Relaxed structures: ZnSe2

In ZnSe2, one Se atom in 16 was replaced by As or I. All runs used one cell of 24 atoms, in which the atoms and the lattice relaxed.

As substituting for Se in ZnSe2 (Pa-3), 1 in 16, relaxed in PBEsol (GPAW):
{"group": "R3", "cell": {"a": 8.778, "c": 21.709}, "sites": [["As", "3a", 0, 0, 0.1929], ["Se", "3a", 0, 0, 0.3028], ["Se", "3a", 0, 0, 0.6964], ["Se", "3a", 0, 0, 0.8059], ["Se", "9b", 0.0187, 0.7587, 0.5653], ["Se", "9b", 0.0209, 0.7588, 0.0646], ["Se", "9b", 0.0928, 0.4079, 0.1012], ["Se", "9b", 0.0934, 0.4063, 0.6022], ["Zn", "3a", 0, 0, 0.0003], ["Zn", "3a", 0, 0, 0.5004], ["Zn", "9b", 0.0038, 0.5022, 0.9996], ["Zn", "9b", 0.1685, 0.3431, 0.8342]]}

I substituting for Se in ZnSe2 (Pa-3), 1 in 16, spin-polarized, relaxed in PBEsol (GPAW):
{"group": "R3", "cell": {"a": 8.863, "c": 21.906}, "sites": [["I", "3a", 0, 0, 0.1898], ["Se", "3a", 0, 0, 0.3225], ["Se", "3a", 0, 0, 0.6917], ["Se", "3a", 0, 0, 0.8004], ["Se", "9b", 0.0203, 0.7593, 0.0646], ["Se", "9b", 0.0222, 0.7604, 0.5651], ["Se", "9b", 0.0921, 0.4081, 0.601], ["Se", "9b", 0.0924, 0.4032, 0.1034], ["Zn", "3a", 0, 0, 0.5001], ["Zn", "3a", 0, 0, 0.999], ["Zn", "9b", 0.0073, 0.5052, 0.0006], ["Zn", "9b", 0.0178, 0.5128, 0.4975]]}
